Relaxed structures: NiP2

In NiP2, every Ni atom was replaced by Si or Pt. Each began in the structure of NiP2, and the atoms and the lattice relaxed within its symmetry.

SiP2 (Pa-3), relaxed in PBEsol (VASP):
{"group": "Pa-3", "cell": {"a": 5.693}, "sites": [["P", "8c", 0.1095, 0.6095, 0.8905], ["Si", "4a", 0, 0, 0]]}

SiP2 (Pa-3), relaxed in LDA (GPAW):
{"group": "Pa-3", "cell": {"a": 5.671}, "sites": [["P", "8c", 0.1096, 0.6096, 0.8904], ["Si", "4a", 0, 0, 0]]}

PtP2 (Pa-3), relaxed in PBEsol (VASP):
{"group": "Pa-3", "cell": {"a": 5.694}, "sites": [["P", "8c", 0.1108, 0.6108, 0.8892], ["Pt", "4a", 0, 0, 0]]}

PtP2 (Pa-3), relaxed in LDA (GPAW):
{"group": "Pa-3", "cell": {"a": 5.669}, "sites": [["P", "8c", 0.111, 0.611, 0.889], ["Pt", "4a", 0, 0, 0]]}

PtP2 (Pa-3), held on the lattice of NiP2, relaxed in PBEsol (VASP):
{"group": "Pa-3", "cell": {"a": 5.397}, "sites": [["P", "8c", 0.1117, 0.6117, 0.8883], ["Pt", "4a", 0, 0, 0]]}

PtP2 (Pa-3), held on the lattice of NiP2, relaxed in LDA (GPAW):
{"group": "Pa-3", "cell": {"a": 5.364}, "sites": [["P", "8c", 0.1119, 0.6119, 0.8881], ["Pt", "4a", 0, 0, 0]]}
